Ti6CoZn (I4/mmm)

Ti6CoZn was modelled from Ti6CoCu (I4/mmm) by replacing Cu by Ag, then replacing Ag by Zn.

The geometry is from PBEsol (our DFT code, 420 eV cutoff) under symmetry constraints. Single-point runs followed with the hybrid HSE06 (our DFT code) and r2SCAN (VASP). Values from the machine-learned potential PET-OMat-S follow a separate relaxation.

Computing times, on virtual CPUs of a shared AMD EPYC server
Method | k-points | One run
PBEsol (our DFT code) | 10×10×10 | 78 s on 1 CPU
r2SCAN (VASP) | 10×10×10 | not given
HSE06 (our DFT code) | 8×8×8 | 72 s on 16 CPUs
HSE03 (our DFT code) | 8×8×8 | 60 s on 16 CPUs
PET-OMat-S | n/a | under 1 s on 1 CPU
One run is the wall time to compute the 8-atom cell from scratch, at fixed geometry with those k-points, plus any analysis of its bands, orbitals and charges, which differs between methods.

HSE06 tends to make a metal's bands too wide and its moments too large, so a GGA is often nearer to measurement. The density of states is a broadened average over interpolated bands, and can be 20% or more from the value at the Fermi level itself. Bulk Ti6CoZn was computed with parallel spins. At its relaxed geometry under PBEsol, the lower of two antiparallel starts ends within 15 meV per magnetic atom, so the true order is left open.

data_Ti6CoZn
_symmetry_space_group_name_H-M 'I4/mmm'
_symmetry_Int_Tables_number 139
_cell_length_a 4.116
_cell_length_b 4.116
_cell_length_c 14.327
_cell_angle_alpha 90
_cell_angle_beta 90
_cell_angle_gamma 90
loop_
_atom_site_label
_atom_site_fract_x
_atom_site_fract_y
_atom_site_fract_z
Ti1 0 0 0.2501
Ti2 0 0.5 0.1151
Co1 0 0 0
Zn1 0 0 0.5

At 0 K, PBEsol finds no imaginary vibration at the zone centre.

Property | Method and value
Formation energy (eV/atom) | PBEsol gives −0.125, PET-OMat-S gives −0.124
Spin moment per atom (μB) | PBEsol gives 0.09, HSE06 gives 0.16, r2SCAN gives 0.13
Volume per atom (Å³) | PBEsol gives 15.17, PET-OMat-S gives 15.75
Bulk modulus (GPa) | PET-OMat-S gives 116
Density of states at E_F (states/eV per atom) | PBEsol gives 1.05, HSE06 gives 0.56, r2SCAN gives 0.89
Highest phonon at Γ (cm⁻¹) | PBEsol gives 290, PET-OMat-S gives 277

It has no band gap in PBEsol, and the states at the Fermi level are mainly Ti d. It has none in HSE06 or HSE03 either. OFR2 in the program VASP has no result, as it failed a test of convergence.